Relaxed structures: W2CrTe4Se2

In W2CrTe4Se2, the spins of the Cr atoms were started parallel, alternating in sign from one plane of Cr to the next, or absent. Indices refer to the conventional cell of the ordered crystal (P3m1). The atoms, the lattice and the sizes of the moments relaxed in each state.

W2CrTe4Se2 (P3m1), spins ferromagnetic, relaxed in r2SCAN+rVV10 (VASP):
{"group": "P3m1", "cell": {"a": 3.512, "c": 20.89}, "sites": [["Cr", "1a", 0, 0, 0.9968], ["Se", "1b", "1/3", "2/3", 0.0689], ["Se", "1b", "1/3", "2/3", 0.9245], ["Te", "1a", 0, 0, 0.5976], ["Te", "1a", 0, 0, 0.7713], ["Te", "1b", "1/3", "2/3", 0.2554], ["Te", "1b", "1/3", "2/3", 0.4292], ["W", "1a", 0, 0, 0.3423], ["W", "1b", "1/3", "2/3", 0.6845]]}

W2CrTe4Se2 (P3m1), spins ferromagnetic, relaxed in rev-vdW-DF2 (VASP):
{"group": "P3m1", "cell": {"a": 3.491, "c": 20.858}, "sites": [["Cr", "1a", 0, 0, 0.997], ["Se", "1b", "1/3", "2/3", 0.0694], ["Se", "1b", "1/3", "2/3", 0.9243], ["Te", "1a", 0, 0, 0.595], ["Te", "1a", 0, 0, 0.7715], ["Te", "1b", "1/3", "2/3", 0.255], ["Te", "1b", "1/3", "2/3", 0.4316], ["W", "1a", 0, 0, 0.3433], ["W", "1b", "1/3", "2/3", 0.6832]]}

W2CrTe4Se2 (P3m1), spins alternating (0001) planes, relaxed in r2SCAN+rVV10 (VASP):
{"group": "P3m1", "cell": {"a": 3.512, "c": 20.894}, "sites": [["Cr", "1a", 0, 0, 0.0032], ["Se", "1b", "1/3", "2/3", 0.0755], ["Se", "1b", "1/3", "2/3", 0.9311], ["Te", "1a", 0, 0, 0.2287], ["Te", "1a", 0, 0, 0.4024], ["Te", "1b", "1/3", "2/3", 0.5708], ["Te", "1b", "1/3", "2/3", 0.7446], ["W", "1a", 0, 0, 0.6577], ["W", "1b", "1/3", "2/3", 0.3155]]}

W2CrTe4Se2 (P3m1), spins alternating (0001) planes, relaxed in rev-vdW-DF2 (VASP):
{"group": "P3m1", "cell": {"a": 3.491, "c": 20.857}, "sites": [["Cr", "1a", 0, 0, 0.003], ["Se", "1b", "1/3", "2/3", 0.0757], ["Se", "1b", "1/3", "2/3", 0.9306], ["Te", "1a", 0, 0, 0.2284], ["Te", "1a", 0, 0, 0.4051], ["Te", "1b", "1/3", "2/3", 0.5684], ["Te", "1b", "1/3", "2/3", 0.745], ["W", "1a", 0, 0, 0.6567], ["W", "1b", "1/3", "2/3", 0.3168]]}

W2CrTe4Se2 (started in P3m1), spins alternating (10-10) planes, relaxed in r2SCAN+rVV10 (VASP):
{"group": "Cm", "cell": {"a": 6.077, "b": 3.503, "c": 20.224, "beta": 95.86}, "sites": [["Cr", "2a", 0.3864, 0.5, 0.9912], ["Se", "2a", 0.1929, 0, 0.9169], ["Se", "2a", 0.2434, 0, 0.0658], ["Te", "2a", 0.0275, 0, 0.4051], ["Te", "2a", 0.4205, 0, 0.5802], ["Te", "2a", 0.4662, 0.5, 0.2244], ["Te", "2a", 0.4818, 0, 0.7607], ["W", "2a", 0.1179, 0, 0.6706], ["W", "2a", 0.33, 0, 0.3147]]}

W2CrTe4Se2 (started in P3m1), spins alternating (10-10) planes, relaxed in rev-vdW-DF2 (VASP):
{"group": "Cm", "cell": {"a": 6.022, "b": 3.478, "c": 20.08, "beta": 95.78}, "sites": [["Cr", "2a", 0.3878, 0.5, 0.9909], ["Se", "2a", 0.194, 0, 0.9165], ["Se", "2a", 0.2441, 0, 0.0658], ["Te", "2a", 0.0279, 0, 0.4072], ["Te", "2a", 0.419, 0, 0.5783], ["Te", "2a", 0.4659, 0.5, 0.2224], ["Te", "2a", 0.481, 0, 0.763], ["W", "2a", 0.1167, 0, 0.6708], ["W", "2a", 0.3302, 0, 0.3147]]}

W2CrTe4Se2 (P3m1), no spin, relaxed in r2SCAN+rVV10 (VASP):
{"group": "P3m1", "cell": {"a": 3.44, "c": 21.212}, "sites": [["Cr", "1a", 0, 0, 0.9974], ["Se", "1b", "1/3", "2/3", 0.0678], ["Se", "1b", "1/3", "2/3", 0.9271], ["Te", "1a", 0, 0, 0.5964], ["Te", "1a", 0, 0, 0.7703], ["Te", "1b", "1/3", "2/3", 0.2558], ["Te", "1b", "1/3", "2/3", 0.4297], ["W", "1a", 0, 0, 0.3427], ["W", "1b", "1/3", "2/3", 0.6833]]}

W2CrTe4Se2 (P3m1), no spin, relaxed in rev-vdW-DF2 (VASP):
{"group": "P3m1", "cell": {"a": 3.434, "c": 21.039}, "sites": [["Cr", "1a", 0, 0, 0.9969], ["Se", "1b", "1/3", "2/3", 0.0686], ["Se", "1b", "1/3", "2/3", 0.9252], ["Te", "1a", 0, 0, 0.5945], ["Te", "1a", 0, 0, 0.7719], ["Te", "1b", "1/3", "2/3", 0.2547], ["Te", "1b", "1/3", "2/3", 0.432], ["W", "1a", 0, 0, 0.3433], ["W", "1b", "1/3", "2/3", 0.6832]]}
